Monoclinic MoAlO3 from first principles

The starting structure is a calculated one from the Alexandria database (agm005905579).

Method
Our DFT code relaxed the cell in r2SCAN, with our DFT code's soft PAW datasets, plane waves to 500 eV, Gaussian smearing of 0.1 eV. A copy was also relaxed with the hybrid HSE06 (our DFT code) and PBEsol (our DFT code).

Computing times, on virtual CPUs of a shared AMD EPYC server
Method | k-points | One run
r2SCAN (our DFT code) | 6×9×4 | 91 s on 1 CPU
PBEsol (our DFT code) | 6×9×4 | 64 s on 1 CPU
rSCAN (VASP) | 6×9×4 | not given
rMGGAC (VASP) | 6×9×4 | not given
HISS (our DFT code) | 6×9×4 | 1.7 min on 6 CPUs
HSE06 (our DFT code) | 6×9×4 | 74 s on 6 CPUs
PBEsol+DMFT (w2dynamics) | 10×8×6 | not given
One run is the wall time to compute the 10-atom cell from scratch, at fixed geometry with those k-points, plus any analysis of its bands, orbitals and charges, which differs between methods. DMFT's k-points and times are for primitive cells, which can have fewer atoms, and one run covers its bands and all the iterations of its loop.

Bulk MoAlO3 was computed with parallel spins. At its relaxed geometry under PBEsol, the lower of two antiparallel starts ends about 125 meV per magnetic atom lower, so the moment, gap and stability given are not the ground state's. A review of the runs doubts the band gap, spin moment per atom and formation energy from PBEsol (SIESTA) and rSCAN (VASP), as the run may have ended in a false, metastable or unconverged electronic or spin state.

Properties
Property | r2SCAN | HSE06 | PBEsol
Band gap (eV) | 1.38 | 2.58 | 0.28
Formation energy (eV/atom) | −2.351 | −2.262 | −2.038
Spin moment per atom (μB) | 0.60 | 0.60 | 0.60
Volume per atom (Å³) | 12.05 | 11.98 | 11.93
Bulk modulus (GPa) | n/a | 168 | 161
Harmonic-mean electron mass (m_e) | 2.134 | 2.063 | n/a

In r2SCAN the valence edge is mainly Mo d; the conduction edge is mainly Mo d. Local-orbital PBEsol in the program SIESTA disagrees on the spin moment per atom, giving 0.04 μB. LDA in the program Quantum ESPRESSO disagrees on the spin moment per atom, giving 0.14 μB. Dynamical mean-field theory (PBEsol+DMFT in w2dynamics; U = 3.7 eV and J = 0.53 eV on Mo d; a static U of 8 eV on O p) describes the paramagnet at 600 K. Such results depend on U and J, and a gap is typically 0.6 eV off. The paramagnet is an insulator, whose states are 84% Mo d just below the gap and 90% just above. It has a gap of about 1.7 eV and unscreened d moments of up to 2.8 μB.

Stability
At 0 K, r2SCAN finds no imaginary vibration at the zone centre.

Structure
Monoclinic, P21/m (No. 11), with a = 5.166 Å, b = 3.296 Å, c = 7.299 Å, β = 104.2°
O 2e (0.288, 3/4, 0.389), 2e (0.281, 1/4, 0.757), 2e (0.134, 1/4, 0.106)
Al 2e (0.013, 3/4, 0.168)
Mo 2e (0.515, 1/4, 0.317)